Relaxed structures: VTa3NbC5

The amount of Mo in VTa3NbC5 was varied, by putting it in place of one Ta atom (site 3 of 3) in cells of 30 and 20 atoms. In each cell the atoms and the lattice relaxed.

Mo substituting for Ta (site 3 of 3) in VTa3NbC5 (R3m), 11.1% Mo, relaxed in r2SCAN:
30
Lattice="-0.0009 -5.4068 -0.0002 -4.6838 -2.7042 -0.0004 -1.5621 -0.9019 -12.6574" pbc="T T T"
Ta -4.682 -6.325 -12.654
Ta -6.233 -3.599 -12.656
Ta -3.136 -3.594 -12.654
C -3.125 -5.409 -11.352
C -4.684 -2.704 -11.364
C -1.564 -2.705 -11.351
Nb -4.688 -4.497 -10.019
Nb -1.556 -4.514 -10.019
Nb -3.135 -1.81 -10.001
C -4.687 -6.302 -8.735
C -3.119 -3.611 -8.735
C -1.566 -0.904 -8.734
V -3.124 -5.392 -7.606
V -4.693 -2.71 -7.59
V -1.549 -2.712 -7.606
C -4.684 -4.507 -6.419
C -1.562 -4.505 -6.419
C -3.122 -1.803 -6.409
Ta -4.675 -6.313 -5.164
Ta -3.122 -3.595 -5.164
Ta -1.57 -0.906 -5.165
C -3.124 -5.391 -3.862
C -4.696 -2.711 -3.862
C -1.548 -2.712 -3.861
Ta -4.686 -4.507 -2.56
Ta -1.563 -4.508 -2.56
Mo -3.123 -1.803 -2.521
C -4.706 -6.295 -1.27
C -3.122 -3.631 -1.27
C -1.54 -0.889 -1.271

Mo substituting for Ta (site 3 of 3) in VTa3NbC5 (R3m), 11.1% Mo, relaxed in PBEsol:
30
Lattice="-0.0009 -5.3738 -0.0004 -4.6552 -2.6877 -0.0008 -1.5534 -0.8969 -12.5828" pbc="T T T"
Ta -4.655 -6.283 -12.574
Ta -6.199 -3.579 -12.575
Ta -3.114 -3.576 -12.573
C -3.107 -5.376 -11.276
C -4.656 -2.688 -11.286
C -1.555 -2.689 -11.276
Nb -4.659 -4.474 -9.959
Nb -1.55 -4.484 -9.958
Nb -3.112 -1.797 -9.948
C -4.659 -6.266 -8.678
C -3.102 -3.588 -8.677
C -1.556 -0.898 -8.676
V -3.105 -5.367 -7.556
V -1.546 -2.692 -7.556
V -4.661 -2.691 -7.55
C -4.656 -4.48 -6.397
C -1.553 -4.478 -6.397
C -3.103 -1.792 -6.389
Ta -4.649 -6.275 -5.136
Ta -3.104 -3.575 -5.136
Ta -1.557 -0.899 -5.135
C -3.105 -5.366 -3.839
C -4.662 -2.691 -3.84
C -1.545 -2.692 -3.839
Ta -4.657 -4.479 -2.546
Ta -1.553 -4.48 -2.545
Mo -3.104 -1.792 -2.519
C -4.669 -6.262 -1.266
C -3.103 -3.599 -1.266
C -1.539 -0.889 -1.266

Mo substituting for Ta (site 3 of 3) in VTa3NbC5 (R3m), 16.7% Mo, relaxed in r2SCAN:
20
Lattice="1.5594 2.701 0 1.5594 -2.701 0 0 -1.8007 -25.2944" pbc="T T T"
C 1.559 -0.9 -24.027
Nb 1.559 -2.701 -22.695
C 1.559 0.9 -21.4
V 1.559 -0.9 -20.239
C 1.559 -2.701 -19.083
Ta 1.559 0.9 -17.826
C 1.559 -0.9 -16.509
Ta 1.559 -2.701 -15.184
C 1.559 0.9 -13.906
Ta 1.559 -0.9 -12.631
C 1.559 -2.701 -11.32
Nb 1.559 0.9 -9.971
C 1.559 -0.9 -8.7
V 1.559 -2.701 -7.587
C 1.559 0.9 -6.375
Ta 1.559 -0.9 -5.12
C 1.559 -2.701 -3.844
Mo 1.559 0.9 -2.577
C 1.559 -0.9 -1.293
Ta 1.559 -2.701 -0.011

Mo substituting for Ta (site 3 of 3) in VTa3NbC5 (R3m), 16.7% Mo, relaxed in PBEsol:
20
Lattice="1.5501 2.6849 0 1.5501 -2.6849 0 0 -1.7899 -25.1382" pbc="T T T"
C 1.55 -0.895 -23.872
Nb 1.55 -2.685 -22.555
C 1.55 0.895 -21.264
V 1.55 -0.895 -20.119
C 1.55 -2.685 -18.983
Ta 1.55 0.895 -17.718
C 1.55 -0.895 -16.411
Ta 1.55 -2.685 -15.096
C 1.55 0.895 -13.819
Ta 1.55 -0.895 -12.544
C 1.55 -2.685 -11.239
Nb 1.55 0.895 -9.912
C 1.55 -0.895 -8.639
V 1.55 -2.685 -7.53
C 1.55 0.895 -6.349
Ta 1.55 -0.895 -5.092
C 1.55 -2.685 -3.813
Mo 1.55 0.895 -2.556
C 1.55 -0.895 -1.294
Ta 1.55 -2.685 -0.009
